Relaxed structures: TiTa3NbC5

Films of TiTa3NbC5 with (010) faces were cut to different thicknesses. Each has the bulk's composition, and bare surfaces. Indices refer to the conventional cell of the ordered crystal (Imm2). The in-plane lattice was held at the bulk's, and all atoms relaxed.

The (010) surface of TiTa3NbC5 (Imm2), 4.4 Å film, relaxed in PBE (VASP):
20
Lattice="15.7547 0 0 0 3.155 0 0 0 15.2219" pbc="T T F"
C 3.132 0 6.46
C 6.342 0 6.495
C 9.445 0 6.525
C 12.603 0 6.464
C 15.748 0 6.455
Ta 1.55 1.578 6.588
Nb 4.737 1.578 6.577
Ti 7.872 1.578 6.602
Ta 11.038 1.578 6.625
Ta 14.183 1.578 6.612
Ta 3.161 0 8.597
Ta 6.306 0 8.61
Ta 9.428 0 8.634
Nb 12.615 0 8.645
Ti 15.75 0 8.619
C 1.568 1.578 8.697
C 14.219 1.578 8.727
C 4.725 1.578 8.758
C 7.871 1.578 8.767
C 11.009 1.578 8.762

The (010) surface of TiTa3NbC5 (Imm2), 6.7 Å film, relaxed in PBE (VASP):
30
Lattice="15.7547 0 0 0 3.155 0 0 0 17.4438" pbc="T T F"
C 3.134 0 6.429
C 12.6 0 6.396
C 6.339 0 6.459
C 9.444 0 6.465
C 15.751 0 6.46
Ta 1.568 1.578 6.645
Nb 4.743 1.578 6.633
Ti 7.876 1.578 6.606
Ta 11.016 1.578 6.639
Ta 14.181 1.578 6.645
Ta 3.18 0 8.722
Ta 6.335 0 8.722
Ta 9.396 0 8.722
Nb 12.613 0 8.722
Ti 15.734 0 8.722
C 1.564 1.578 8.722
C 4.738 1.578 8.722
C 7.872 1.578 8.722
C 11.004 1.578 8.722
C 14.217 1.578 8.722
Ta 1.568 1.578 10.798
Nb 4.743 1.578 10.811
Ti 7.876 1.578 10.838
Ta 11.016 1.578 10.805
Ta 14.181 1.578 10.798
C 3.134 0 11.015
C 6.339 0 10.985
C 9.444 0 10.979
C 12.6 0 11.048
C 15.751 0 10.983

The (010) surface of TiTa3NbC5 (Imm2), 8.9 Å film, relaxed in PBE (VASP):
40
Lattice="15.7547 0 0 0 3.155 0 0 0 19.6658" pbc="T T F"
C 3.14 0 6.436
C 12.597 0 6.435
C 15.749 0 6.445
C 6.335 0 6.479
C 9.444 0 6.488
Ta 1.564 1.578 6.623
Nb 4.748 1.578 6.612
Ti 7.881 1.578 6.625
Ta 11.01 1.578 6.634
Ta 14.181 1.578 6.632
C 1.555 1.578 8.673
C 4.733 1.578 8.661
C 7.874 1.578 8.709
C 11.011 1.578 8.688
C 14.218 1.578 8.68
Ta 3.159 0 8.773
Ta 6.332 0 8.774
Ta 9.413 0 8.788
Nb 12.607 0 8.798
Ti 15.751 0 8.768
Ta 1.535 1.578 10.878
Nb 4.729 1.578 10.868
Ti 7.874 1.578 10.898
Ta 11.037 1.578 10.893
Ta 14.209 1.578 10.891
C 3.134 0 10.978
C 6.341 0 10.986
C 9.432 0 10.992
C 12.61 0 11.005
C 15.751 0 10.956
Ti 0.004 0 13.041
Ta 3.133 0 13.032
Ta 6.304 0 13.033
Ta 9.442 0 13.043
Nb 12.625 0 13.054
C 1.566 1.578 13.178
C 4.72 1.578 13.231
C 7.871 1.578 13.221
C 11.017 1.578 13.23
C 14.212 1.578 13.187
